Relaxed structures: CrS2

Biaxial strain was applied to CrS2 in the (001) plane. Positive strain is tensile. The atoms and the rest of the lattice relaxed, so that the only stress is the imposed one.

CrS2 (Fd-3m), spin-polarized, unstable to distortion according to a learned potential, relaxed in PBEsol (VASP):
{"group": "Fd-3m", "origin": 2, "cell": {"a": 9.299}, "sites": [["Cr", "16d", 0, 0, 0.5], ["S", "32e", 0.0006, 0.0006, 0.7494]]}

CrS2 (Fd-3m), -3% biaxial strain in the (001) plane, spin-polarized, relaxed in PBEsol (VASP):
{"group": "I4_1/amd", "origin": 2, "cell": {"a": 6.378, "c": 9.547}, "sites": [["Cr", "8d", 0, 0, 0.5], ["S", "16h", 0, 0.0096, 0.7433]]}

CrS2 (Fd-3m), -1.5% biaxial strain in the (001) plane, spin-polarized, relaxed in PBEsol (VASP):
{"group": "I4_1/amd", "origin": 2, "cell": {"a": 6.477, "c": 9.425}, "sites": [["Cr", "8d", 0, 0, 0.5], ["S", "16h", 0, 0.0042, 0.7463]]}

CrS2 (Fd-3m), +1.5% biaxial strain in the (001) plane, spin-polarized, relaxed in PBEsol (VASP):
{"group": "I4_1/amd", "origin": 2, "cell": {"a": 6.674, "c": 9.161}, "sites": [["Cr", "8d", 0, 0, 0.5], ["S", "16h", 0, 0.0068, 0.2473]]}

CrS2 (Fd-3m), +3% biaxial strain in the (001) plane, spin-polarized, relaxed in PBEsol (VASP):
{"group": "I4_1/amd", "origin": 2, "cell": {"a": 6.773, "c": 8.996}, "sites": [["Cr", "8d", 0, 0, 0.5], ["S", "16h", 0, 0.0126, 0.2433]]}

CrS2 (Fd-3m), +3% biaxial strain in the (001) plane, other dimensions held, spin-polarized, relaxed in PBEsol (VASP):
{"group": "I4_1/amd", "origin": 2, "cell": {"a": 6.773, "c": 9.299}, "sites": [["Cr", "8d", 0, 0, 0.5], ["S", "16h", 0, 0.0113, 0.2497]]}
